Relaxed structures: Fe2CoPdNi2

The outermost plane of Ni on both faces of a (100) film of Fe2CoPdNi2 was replaced by Mn, Ir or Au. The film has 18 atoms in its cell. They relaxed, at the in-plane lattice that an earlier step gave it.

A (100) film of Fe2CoPdNi2, about 11 Å thick (on the ordered crystal's own axes), spin-polarized, relaxed in PBEsol:
18
Lattice="7.1701 0 0 0 2.5562 0 0 0 23.0849" pbc="T T F"
Fe 3.786 1.278 6.67
Ni 6.778 1.278 6.684
Pd 1.688 0 7.481
Co 5.255 0 7.946
Ni 3.422 1.278 9.019
Fe 7.105 1.278 9.041
Ni 1.569 0 10.264
Fe 5.267 0 10.305
Pd 3.413 1.278 11.542
Co 6.998 1.278 11.542
Fe 1.558 0 12.78
Ni 5.256 0 12.821
Fe 6.89 1.278 14.043
Ni 3.403 1.278 14.066
Co 1.57 0 15.139
Pd 5.137 0 15.604
Ni 0.047 1.278 16.401
Fe 3.039 1.278 16.415

A (100) film of Fe2CoPdNi2, about 11 Å thick (on the ordered crystal's own axes), spin-polarized, relaxed in r2SCAN:
18
Lattice="7.1701 0 0 0 2.5562 0 0 0 23.0849" pbc="T T F"
Fe 3.873 1.278 6.613
Ni 6.785 1.278 6.567
Pd 1.717 0 7.358
Co 5.337 0 7.942
Fe 0.007 1.278 8.977
Ni 3.429 1.278 8.974
Ni 1.601 0 10.232
Fe 5.274 0 10.299
Pd 3.413 1.278 11.542
Co 6.998 1.278 11.542
Fe 1.551 0 12.786
Ni 5.224 0 12.853
Ni 3.396 1.278 14.111
Fe 6.818 1.278 14.108
Co 1.488 0 15.143
Pd 5.108 0 15.726
Ni 0.041 1.278 16.518
Fe 2.952 1.278 16.472

A (100) film of Fe2CoPdNi2, about 11 Å thick (on the ordered crystal's own axes), with Mn for the outermost Ni, spin-polarized, relaxed in PBEsol:
18
Lattice="7.1701 0 0 0 2.5562 0 0 0 22.7466" pbc="T T F"
Mn 6.804 1.278 6.279
Fe 3.714 1.278 6.476
Pd 1.653 0 7.371
Co 5.261 0 7.725
Ni 3.466 1.278 8.839
Fe 7.049 1.278 8.91
Ni 1.573 0 10.086
Fe 5.258 0 10.147
Pd 3.413 1.278 11.373
Co 6.998 1.278 11.373
Fe 1.567 0 12.6
Ni 5.252 0 12.661
Fe 6.946 1.278 13.837
Ni 3.359 1.278 13.908
Co 1.564 0 15.022
Pd 5.172 0 15.376
Fe 3.111 1.278 16.27
Mn 0.021 1.278 16.468

A (100) film of Fe2CoPdNi2, about 11 Å thick (on the ordered crystal's own axes), with Mn for the outermost Ni, spin-polarized, relaxed in r2SCAN:
18
Lattice="7.1701 0 0 0 2.5562 0 0 0 22.7466" pbc="T T F"
Mn 6.879 1.278 6.126
Fe 3.815 1.278 6.437
Pd 1.714 0 7.259
Co 5.362 0 7.695
Ni 3.515 1.278 8.801
Fe 7.126 1.278 8.853
Ni 1.613 0 10.034
Fe 5.264 0 10.152
Pd 3.413 1.278 11.373
Co 6.998 1.278 11.373
Fe 1.561 0 12.594
Ni 5.212 0 12.713
Ni 3.31 1.278 13.946
Fe 6.869 1.278 13.893
Co 1.463 0 15.052
Pd 5.111 0 15.488
Fe 3.01 1.278 16.31
Mn 7.116 1.278 16.62

A (100) film of Fe2CoPdNi2, about 11 Å thick (on the ordered crystal's own axes), with Ir for the outermost Ni, spin-polarized, relaxed in PBEsol:
18
Lattice="7.1701 0 0 0 2.5562 0 0 0 22.7466" pbc="T T F"
Ir 6.63 1.278 6.35
Fe 3.897 1.278 6.419
Pd 1.707 0 7.155
Co 5.205 0 7.891
Ni 3.341 1.278 8.82
Fe 7.146 1.278 8.829
Ni 1.569 0 10.082
Fe 5.281 0 10.166
Pd 3.413 1.278 11.373
Co 6.998 1.278 11.373
Fe 1.544 0 12.581
Ni 5.256 0 12.665
Ni 3.484 1.278 13.926
Fe 6.85 1.278 13.918
Co 1.62 0 14.856
Pd 5.118 0 15.592
Fe 2.928 1.278 16.327
Ir 0.195 1.278 16.397

A (100) film of Fe2CoPdNi2, about 11 Å thick (on the ordered crystal's own axes), with Ir for the outermost Ni, spin-polarized, relaxed in r2SCAN:
18
Lattice="7.1701 0 0 0 2.5562 0 0 0 22.7466" pbc="T T F"
Ir 6.64 1.278 6.241
Fe 3.986 1.278 6.349
Pd 1.752 0 7.041
Co 5.27 0 7.88
Fe 0.031 1.278 8.755
Ni 3.347 1.278 8.783
Ni 1.591 0 10.044
Fe 5.289 0 10.166
Pd 3.413 1.278 11.373
Co 6.998 1.278 11.373
Fe 1.536 0 12.58
Ni 5.234 0 12.703
Ni 3.479 1.278 13.964
Fe 6.794 1.278 13.991
Co 1.555 0 14.867
Pd 5.073 0 15.706
Fe 2.839 1.278 16.398
Ir 0.185 1.278 16.505

A (100) film of Fe2CoPdNi2, about 11 Å thick (on the ordered crystal's own axes), with Au for the outermost Ni, spin-polarized, relaxed in PBEsol:
18
Lattice="7.1701 0 0 0 2.5562 0 0 0 22.7466" pbc="T T F"
Au 6.715 1.278 6.107
Fe 3.816 1.278 6.467
Pd 1.727 0 7.334
Co 5.225 0 7.827
Ni 3.443 1.278 8.85
Fe 7.092 1.278 8.853
Ni 1.565 0 10.076
Fe 5.275 0 10.16
Pd 3.413 1.278 11.373
Co 6.998 1.278 11.373
Fe 1.55 0 12.586
Ni 5.261 0 12.67
Ni 3.382 1.278 13.896
Fe 6.903 1.278 13.894
Co 1.6 0 14.92
Pd 5.098 0 15.412
Fe 3.009 1.278 16.28
Au 0.11 1.278 16.639

A (100) film of Fe2CoPdNi2, about 11 Å thick (on the ordered crystal's own axes), with Au for the outermost Ni, spin-polarized, relaxed in r2SCAN:
18
Lattice="7.1701 0 0 0 2.5562 0 0 0 22.7466" pbc="T T F"
Au 6.731 1.278 5.973
Fe 3.879 1.278 6.424
Pd 1.759 0 7.233
Co 5.314 0 7.797
Ni 3.467 1.278 8.811
Fe 7.165 1.278 8.802
Ni 1.601 0 10.041
Fe 5.284 0 10.147
Pd 3.413 1.278 11.373
Co 6.998 1.278 11.373
Fe 1.541 0 12.6
Ni 5.224 0 12.706
Ni 3.359 1.278 13.935
Fe 6.83 1.278 13.945
Co 1.511 0 14.949
Pd 5.066 0 15.513
Fe 2.946 1.278 16.323
Au 0.094 1.278 16.774
